Relaxed structures: MoW3S8

In a sheet of MoW3S8, every S atom was replaced by O, Se or Te. Each began in the structure of MoW3S8, and the atoms and the in-plane lattice relaxed within its symmetry.

A sheet of MoW3S8, relaxed in PBEsol (GPAW):
12
Lattice="6.2915 0 0 -3.1458 5.4486 0 0 0 16.1399" pbc="T T F"
S 1.573 0.908 6.505
S 4.718 0.908 6.505
S 0 3.632 6.505
S 3.146 3.632 6.505
W 0 1.811 8.07
Mo 3.146 1.816 8.07
W -1.577 4.543 8.07
W 1.577 4.543 8.07
S 1.573 0.908 9.636
S 4.718 0.908 9.636
S 0 3.632 9.635
S 3.146 3.632 9.636

A sheet of MoW3S8, relaxed in LAK (VASP):
12
Lattice="6.4133 0 0 -3.2066 5.5541 0 0 0 16.1399" pbc="T T F"
S 1.596 0.921 6.51
S 4.818 0.921 6.51
S 0 3.703 6.518
S 3.207 3.711 6.51
W 0 1.843 8.07
Mo 3.207 1.851 8.07
W -1.611 4.633 8.07
W 1.611 4.633 8.07
S 1.596 0.921 9.63
S 4.818 0.921 9.63
S 0 3.703 9.623
S 3.207 3.711 9.63

A sheet of MoW3O8, relaxed in PBEsol (GPAW):
12
Lattice="5.6119 0 0 -2.8059 4.86 0 0 0 15.5728" pbc="T T F"
O 1.391 0.803 6.56
O 4.22 0.803 6.56
O 0 3.24 6.562
O 2.806 3.253 6.56
W 0 1.611 7.786
Mo 2.806 1.62 7.786
W -1.411 4.054 7.786
W 1.411 4.054 7.786
O 1.391 0.803 9.012
O 4.22 0.803 9.012
O 0 3.24 9.011
O 2.806 3.253 9.012

A sheet of MoW3O8, relaxed in LAK (VASP):
12
Lattice="5.6753 0 0 -2.8376 4.9149 0 0 0 15.5728" pbc="T T F"
O 1.401 0.809 6.555
O 4.275 0.809 6.555
O 0 3.277 6.562
O 2.838 3.298 6.555
W 0 1.627 7.786
Mo 2.838 1.638 7.786
W -1.429 4.102 7.786
W 1.429 4.102 7.786
O 1.401 0.809 9.018
O 4.275 0.809 9.018
O 0 3.277 9.011
O 2.838 3.298 9.018

A sheet of MoW3Se8, relaxed in PBEsol (GPAW):
12
Lattice="6.5426 0 0 -3.2713 5.666 0 0 0 16.3309" pbc="T T F"
Se 1.638 0.946 6.494
Se 4.905 0.946 6.494
Se 0 3.777 6.495
Se 3.271 3.775 6.494
W 0 1.884 8.165
Mo 3.271 1.889 8.165
W -1.64 4.724 8.165
W 1.64 4.724 8.165
Se 1.638 0.946 9.836
Se 4.905 0.946 9.836
Se 0 3.777 9.836
Se 3.271 3.775 9.836

A sheet of MoW3Se8, relaxed in LAK (VASP):
12
Lattice="6.6917 0 0 -3.3459 5.7952 0 0 0 16.3309" pbc="T T F"
Se 1.667 0.962 6.501
Se 5.025 0.962 6.501
Se 0 3.863 6.511
Se 3.346 3.871 6.501
W 0 1.922 8.165
Mo 3.346 1.932 8.165
W -1.681 4.834 8.165
W 1.681 4.834 8.165
Se 1.667 0.962 9.83
Se 5.025 0.962 9.83
Se 0 3.863 9.82
Se 3.346 3.871 9.83

A sheet of MoW3Te8, relaxed in PBEsol (GPAW):
12
Lattice="6.9781 0 0 -3.4891 6.0432 0 0 0 16.6315" pbc="T T F"
Te 1.749 1.01 6.508
Te 5.229 1.01 6.508
Te 0 4.029 6.509
Te 3.489 4.024 6.508
W 0 2.01 8.316
Mo 3.489 2.014 8.316
W -1.748 5.038 8.316
W 1.748 5.038 8.316
Te 1.749 1.01 10.123
Te 5.229 1.01 10.123
Te 0 4.029 10.122
Te 3.489 4.024 10.123

A sheet of MoW3Te8, relaxed in LAK (VASP):
12
Lattice="7.1939 0 0 -3.597 6.2301 0 0 0 16.6315" pbc="T T F"
Te 1.795 1.036 6.514
Te 5.399 1.036 6.514
Te 0 4.153 6.526
Te 3.597 4.157 6.514
W 0 2.068 8.316
Mo 3.597 2.077 8.316
W -1.806 5.196 8.316
W 1.806 5.196 8.316
Te 1.795 1.036 10.117
Te 5.399 1.036 10.117
Te 0 4.153 10.106
Te 3.597 4.157 10.117

A sheet of MoW3Se8, held on the lattice of MoW3S8, relaxed in PBEsol (GPAW):
12
Lattice="6.2916 0 0 -3.1458 5.4487 0 0 0 16.1399" pbc="T T F"
Se 1.577 0.91 6.35
Se 4.715 0.91 6.35
Se 0 3.632 6.349
Se 3.146 3.628 6.35
W 0 1.812 8.07
Mo 3.146 1.816 8.07
W -1.576 4.542 8.07
W 1.576 4.542 8.07
Se 1.577 0.91 9.79
Se 4.715 0.91 9.79
Se 0 3.632 9.791
Se 3.146 3.628 9.79

A sheet of MoW3Se8, held on the lattice of MoW3S8, relaxed in LAK (VASP):
12
Lattice="6.4133 0 0 -3.2066 5.5541 0 0 0 16.1399" pbc="T T F"
Se 1.601 0.924 6.355
Se 4.812 0.924 6.355
Se 0 3.703 6.364
Se 3.207 3.705 6.355
W 0 1.844 8.07
Mo 3.207 1.851 8.07
W -1.609 4.632 8.07
W 1.609 4.632 8.07
Se 1.601 0.924 9.785
Se 4.812 0.924 9.785
Se 0 3.703 9.776
Se 3.207 3.705 9.785
